Relaxed structures: CrN

A uniaxial stress strained CrN along [001]. Positive strain is tensile. The atoms and the rest of the lattice relaxed, so that the only stress is the imposed one.

CrN (I4/mmm), -1% uniaxial strain along [001], spin-polarized, relaxed in PBEsol (VASP):
{"group": "I4/mmm", "cell": {"a": 2.888, "c": 4.019}, "sites": [["Cr", "2a", 0, 0, 0], ["N", "2b", 0, 0, 0.5]]}

CrN (I4/mmm), +1% uniaxial strain along [001], spin-polarized, relaxed in PBEsol (VASP):
{"group": "I4/mmm", "cell": {"a": 2.88, "c": 4.1}, "sites": [["Cr", "2a", 0, 0, 0], ["N", "2b", 0, 0, 0.5]]}

CrN (I4/mmm), +2% uniaxial strain along [001], spin-polarized, relaxed in PBEsol (VASP):
{"group": "I4/mmm", "cell": {"a": 2.877, "c": 4.14}, "sites": [["Cr", "2a", 0, 0, 0], ["N", "2b", 0, 0, 0.5]]}

CrN (I4/mmm), +2% uniaxial strain along [001], other dimensions held, spin-polarized, relaxed in PBEsol (VASP):
{"group": "I4/mmm", "cell": {"a": 2.884, "c": 4.14}, "sites": [["Cr", "2a", 0, 0, 0], ["N", "2b", 0, 0, 0.5]]}
